Orthorhombic Hf2RhGa from first principles

This crystal was derived from Ti2RhGa (Pmmm; itself made from TiGa by substitution) by replacing Ti by Hf.

We optimised the atoms and lattice with plane-wave PBEsol in Quantum ESPRESSO, keeping the symmetry. For comparison we relaxed it with the machine-learned potential PET-OMat-S.

Computing times, on virtual CPUs of a shared server
Method | k-points | One run
PBEsol (Quantum ESPRESSO) | 13×10×7 | 2.5 min on 4 CPUs
r2SCAN (VASP) | 13×10×7 | not given
PET-OMat-S | n/a | under 1 s on 1 CPU
One run is the wall time to compute the 4-atom cell from scratch, at fixed geometry with those k-points, plus any analysis of its bands, orbitals and charges, which differs between methods.

The density of states is a broadened average over interpolated bands, and can be 20% or more from the value at the Fermi level itself. The Fermi velocity is from interpolated bands, which at times puts it 10 to 20% too low.

The crystal is orthorhombic (Pmmm). Its primitive cell in extended XYZ format, in Å:
4
Lattice="3.0952 0 0 0 3.643 0 0 0 6.1074" pbc="T T T"
Hf 1.548 1.821 1.551
Hf 1.548 1.821 4.557
Ga 0 0 0
Rh 0 0 3.054

At 0 K, PET-OMat-S finds it unstable, with imaginary vibration in a supercell of 64 atoms (down to 76i cm⁻¹).

Property | PBEsol | PET-OMat-S
Formation energy (eV/atom) | −0.605 | −0.591
Volume per atom (Å³) | 17.22 | 17.92
Bulk modulus (GPa) | n/a | 137
Density of states at E_F (states/eV per atom) | 0.84 | n/a
Mean Fermi velocity (10⁵ m/s) | 3.9 | n/a

It has no band gap in PBEsol, and the states at the Fermi level are mainly Hf d and Rh d.